Relaxed structures: InP

Hydrostatic pressure was applied to InP. The atoms and the lattice relaxed at each pressure.

InP (F-43m), at 1.5 GPa, relaxed in PBEsol (VASP):
{"group": "F-43m", "cell": {"a": 5.838}, "sites": [["In", "4a", 0, 0, 0], ["P", "4c", 0.25, 0.25, 0.25]]}

InP (F-43m), at 1.5 GPa, relaxed in LDA (Quantum ESPRESSO):
{"group": "F-43m", "cell": {"a": 5.784}, "sites": [["In", "4a", 0, 0, 0], ["P", "4c", 0.25, 0.25, 0.25]]}

InP (F-43m), at 3 GPa, relaxed in PBEsol (VASP):
{"group": "F-43m", "cell": {"a": 5.8}, "sites": [["In", "4a", 0, 0, 0], ["P", "4c", 0.25, 0.25, 0.25]]}

InP (F-43m), at 3 GPa, relaxed in LDA (Quantum ESPRESSO):
{"group": "F-43m", "cell": {"a": 5.749}, "sites": [["In", "4a", 0, 0, 0], ["P", "4c", 0.25, 0.25, 0.25]]}

InP (F-43m), at 6 GPa, relaxed in PBEsol (VASP):
{"group": "F-43m", "cell": {"a": 5.733}, "sites": [["In", "4a", 0, 0, 0], ["P", "4c", 0.25, 0.25, 0.25]]}

InP (F-43m), at 6 GPa, relaxed in LDA (Quantum ESPRESSO):
{"group": "F-43m", "cell": {"a": 5.686}, "sites": [["In", "4a", 0, 0, 0], ["P", "4c", 0.25, 0.25, 0.25]]}
